Relaxed structures: FeSbO4

In FeSbO4, one O atom in 16 (next to 1 Fe and 2 Sb) was replaced by N, F or Cl. All runs used one cell of 24 atoms, in which the atoms and the lattice relaxed.

FeSbO4 (Cmmm), spin-polarized, relaxed in r2SCAN+rVV10:
{"group": "Cmmm", "cell": {"a": 6.437, "b": 6.664, "c": 3.082}, "sites": [["Fe", "2c", 0, 0.5, 0.5], ["O", "4g", 0.1961, 0.5, 0], ["O", "4j", 0, 0.1934, 0.5], ["Sb", "2a", 0, 0, 0]]}

F substituting for O (next to 1 Fe and 2 Sb) in FeSbO4 (Cmmm), 1 in 16, spin-polarized, relaxed in r2SCAN:
24
Lattice="0 6.2552 0 0 0 -6.4166 -6.7521 0 0" pbc="T T T"
O -3.368 3.143 -5.172
O -3.368 6.24 -5.172
O -0.026 3.148 -4.49
O -0.026 6.235 -4.49
O -4.679 1.564 -3.208
O -2.092 1.564 -3.208
Fe -0.021 1.564 -3.208
Sb -3.38 3.13 -3.208
O -4.678 4.691 -3.208
O -2.088 4.691 -3.208
Fe -0.01 4.691 -3.208
Sb -3.38 6.253 -3.208
O -0.026 3.148 -1.926
O -0.026 6.235 -1.926
O -3.368 3.143 -1.245
O -3.368 6.24 -1.245
Sb -6.668 0.062 0
O -5.378 1.564 0
Fe -3.286 1.564 0
O -1.256 1.564 0
Sb -6.668 3.066 0
O -5.502 4.691 0
Fe -3.527 4.691 0
F -1.333 4.691 0

F substituting for O (next to 1 Fe and 2 Sb) in FeSbO4 (Cmmm), 1 in 16, spin-polarized, relaxed in PBEsol:
24
Lattice="0 6.2729 0 0 0 -6.4114 -6.7451 0 0" pbc="T T T"
O -3.364 3.153 -5.185
O -3.364 6.256 -5.185
O -0.023 3.151 -4.46
O -0.023 6.259 -4.46
O -4.69 1.568 -3.206
O -2.072 1.568 -3.206
Fe -0.019 1.568 -3.206
Sb -3.376 3.139 -3.206
O -4.69 4.705 -3.206
O -2.067 4.705 -3.206
Fe -0.008 4.705 -3.206
Sb -3.376 6.27 -3.206
O -0.023 3.151 -1.951
O -0.023 6.259 -1.951
O -3.364 3.153 -1.227
O -3.364 6.256 -1.227
Sb -6.664 0.063 0
O -5.361 1.568 0
Fe -3.285 1.568 0
O -1.273 1.568 0
Sb -6.664 3.073 0
O -5.487 4.705 0
Fe -3.533 4.705 0
F -1.338 4.705 0

F substituting for O (next to 1 Fe and 2 Sb) in FeSbO4 (Cmmm), 1 in 16, spin-polarized, relaxed in r2SCAN+rVV10:
24
Lattice="0 6.2528 0 0 0 -6.3999 -6.7153 0 0" pbc="T T T"
O -3.348 3.141 -5.158
O -3.348 6.238 -5.158
O -0.027 3.146 -4.477
O -0.027 6.233 -4.477
O -4.66 1.563 -3.2
O -2.078 1.563 -3.2
Fe -0.022 1.563 -3.2
Sb -3.362 3.129 -3.2
O -4.658 4.69 -3.2
O -2.073 4.69 -3.2
Fe -0.011 4.69 -3.2
Sb -3.362 6.251 -3.2
O -0.027 3.146 -1.923
O -0.027 6.233 -1.923
O -3.348 3.141 -1.242
O -3.348 6.238 -1.242
Sb -6.631 0.061 0
O -5.343 1.563 0
Fe -3.268 1.563 0
O -1.252 1.563 0
Sb -6.631 3.065 0
O -5.469 4.69 0
Fe -3.501 4.69 0
F -1.33 4.69 0

Cl substituting for O (next to 1 Fe and 2 Sb) in FeSbO4 (Cmmm), 1 in 16, spin-polarized, relaxed in r2SCAN:
24
Lattice="0 6.266 0 0 0 -6.4118 -7.0896 0 0" pbc="T T T"
O -3.633 0.009 -5.175
O -3.633 3.124 -5.175
O -7.02 0.01 -4.468
O -7.02 3.123 -4.468
Sb -3.549 0.003 -3.206
Fe -6.947 1.567 -3.206
O -4.881 1.567 -3.206
O -2.259 1.567 -3.206
Sb -3.549 3.13 -3.206
Fe -6.957 4.7 -3.206
O -4.876 4.7 -3.206
O -2.256 4.7 -3.206
O -7.02 0.01 -1.944
O -7.02 3.123 -1.944
O -3.633 0.009 -1.237
O -3.633 3.124 -1.237
Sb -6.941 0.107 0
O -5.63 1.567 0
Fe -3.422 1.567 0
O -1.246 1.567 0
Sb -6.941 3.026 0
O -5.837 4.7 0
Fe -3.934 4.7 0
Cl -1.6 4.7 0

Cl substituting for O (next to 1 Fe and 2 Sb) in FeSbO4 (Cmmm), 1 in 16, spin-polarized, relaxed in PBEsol:
24
Lattice="0 6.2498 0 0 0 -6.4024 -7.1821 0 0" pbc="T T T"
O -3.691 0.012 -5.186
O -3.691 3.113 -5.186
O -7.11 0 -4.432
O -7.11 3.125 -4.432
Sb -3.588 0.003 -3.201
Fe -6.946 1.562 -3.201
O -4.955 1.562 -3.201
O -2.309 1.562 -3.201
Sb -3.588 3.122 -3.201
Fe -6.95 4.687 -3.201
O -4.95 4.687 -3.201
O -2.312 4.687 -3.201
O -7.11 0 -1.971
O -7.11 3.125 -1.971
O -3.691 0.012 -1.216
O -3.691 3.113 -1.216
Sb -7.048 0.101 0
O -5.723 1.562 0
Fe -3.457 1.562 0
O -1.279 1.562 0
Sb -7.048 3.023 0
O -5.904 4.687 0
Fe -4.006 4.687 0
Cl -1.65 4.687 0

Cl substituting for O (next to 1 Fe and 2 Sb) in FeSbO4 (Cmmm), 1 in 16, spin-polarized, relaxed in r2SCAN+rVV10:
24
Lattice="0 6.2746 0 0 0 -6.395 -7.0001 0 0" pbc="T T T"
O -3.576 0.009 -5.161
O -3.576 3.128 -5.161
O -6.937 0.012 -4.457
O -6.937 3.125 -4.457
Sb -3.507 0.003 -3.198
Fe -6.935 1.569 -3.198
O -4.821 1.569 -3.198
O -2.195 1.569 -3.198
Sb -3.507 3.134 -3.198
Fe -6.935 4.706 -3.198
O -4.817 4.706 -3.198
O -2.194 4.706 -3.198
O -6.937 0.012 -1.938
O -6.937 3.125 -1.938
O -3.576 0.009 -1.234
O -3.576 3.128 -1.234
Sb -6.845 0.109 0
O -5.538 1.569 0
Fe -3.365 1.569 0
O -1.239 1.569 0
Sb -6.845 3.028 0
O -5.759 4.706 0
Fe -3.872 4.706 0
Cl -1.576 4.706 0
